Relaxed structures: Bi7AsSe4

In Bi7AsSe4, every Se atom was replaced by S or Te. Each began in the structure of Bi7AsSe4, and the atoms and the lattice relaxed within its symmetry.

Bi7AsTe4 (P3m1), held on the lattice of Bi7AsSe4, relaxed in PBE+D3(BJ) (GPAW):
{"group": "P3m1", "cell": {"a": 4.108, "c": 23.834}, "sites": [["As", "1a", 0, 0, 0.1217], ["Bi", "1a", 0, 0, 0.8843], ["Bi", "1b", "1/3", "2/3", 0.4555], ["Bi", "1b", "1/3", "2/3", 0.7107], ["Bi", "1b", "1/3", "2/3", 0.963], ["Bi", "1c", "2/3", "1/3", 0.0592], ["Bi", "1c", "2/3", "1/3", 0.2812], ["Bi", "1c", "2/3", "1/3", 0.5367], ["Te", "1a", 0, 0, 0.3643], ["Te", "1a", 0, 0, 0.6295], ["Te", "1b", "1/3", "2/3", 0.2014], ["Te", "1c", "2/3", "1/3", 0.7924]]}
